Hf3Ni4 (I4/mmm)

Hf3Ni4 was built from Ti3Pd4 (I4/mmm) by replacing Pd by Ni, then replacing Ti by Hf.

Structure relaxed by r2SCAN in a DFT program. Relaxed separately: the hybrid HSE06, PBEsol and the machine-learned potential MACE-MPA-0.

Computing times, on virtual CPUs of a shared AMD EPYC server
Method | k-points | One run
r2SCAN | 13×13×13 | 2.7 min on 1 CPU
PBEsol | 13×13×13 | 1.7 min on 1 CPU
r2SCAN+rVV10 | 13×13×13 | 77 s on 1 CPU
HSE06 | 11×11×11 | 63 s on 16 CPUs
MACE-MPA-0 | n/a | under 1 s on 1 CPU
One run is the wall time to compute the 7-atom cell from scratch, at fixed geometry with those k-points, plus any analysis of its bands, orbitals and charges, which differs between methods.

The properties listed below are for a state with no moment on Ni. HSE06 tends to make a metal's bands too wide and its moments too large, so a GGA is often nearer to measurement. The density of states is a broadened average over interpolated bands, and can be 20% or more from the value at the Fermi level itself.

data_Hf3Ni4
_symmetry_space_group_name_H-M 'I4/mmm'
_symmetry_Int_Tables_number 139
_cell_length_a 3.251
_cell_length_b 3.251
_cell_length_c 20.034
_cell_angle_alpha 90
_cell_angle_beta 90
_cell_angle_gamma 90
loop_
_atom_site_label
_atom_site_fract_x
_atom_site_fract_y
_atom_site_fract_z
Hf1 0 0 0
Hf2 0 0 0.3033
Ni1 0 0 0.1349
Ni2 0 0 0.4336

Property | r2SCAN | HSE06 | PBEsol | MACE-MPA-0
Formation energy (eV/atom) | −0.305 | −0.318 | −0.349 | −0.380
Volume per atom (Å³) | 15.12 | 15.36 | 14.78 | 15.57
Bulk modulus (GPa) | n/a | n/a | n/a | 126
Density of states at E_F (states/eV per atom) | 0.89 | 0.63 | 0.95 | n/a
Highest phonon at Γ (cm⁻¹) | n/a | n/a | 209 | 176

It has no band gap in r2SCAN, and the states at the Fermi level are mainly Hf d and Ni d. It has none in HSE06 either.

At 0 K, PBEsol finds no imaginary vibration at the zone centre.